Relaxed structures: MgZnO2

In MgZnO2, one Mg atom in 8 was replaced by Al or Ag. All runs used one cell of 32 atoms, in which the atoms and the lattice relaxed.

Al substituting for Mg in MgZnO2 (P-4m2), 1 in 8, relaxed in PBEsol (VASP):
{"group": "I-42m", "cell": {"a": 9.187, "c": 8.991}, "sites": [["Al", "2a", 0, 0, 0], ["Mg", "2b", 0, 0, 0.5], ["Mg", "4c", 0, 0.5, 0], ["Mg", "8i", 0.2487, 0.2487, 0.0008], ["O", "8i", 0.1147, 0.1147, 0.8871], ["O", "8i", 0.1261, 0.1261, 0.3773], ["O", "16j", 0.125, 0.3741, 0.6242], ["Zn", "16j", 0.002, 0.2503, 0.251]]}

Ag substituting for Mg in MgZnO2 (P-4m2), 1 in 8, spin-polarized, relaxed in PBEsol (VASP):
{"group": "I-42m", "cell": {"a": 9.307, "c": 8.882}, "sites": [["Ag", "2a", 0, 0, 0], ["Mg", "2b", 0, 0, 0.5], ["Mg", "4c", 0, 0.5, 0], ["Mg", "8i", 0.2451, 0.2451, 0.5038], ["O", "8i", 0.1229, 0.1229, 0.3745], ["O", "8i", 0.1397, 0.1397, 0.8672], ["O", "16j", 0.1235, 0.3751, 0.6234], ["Zn", "16j", 0.002, 0.2513, 0.2489]]}
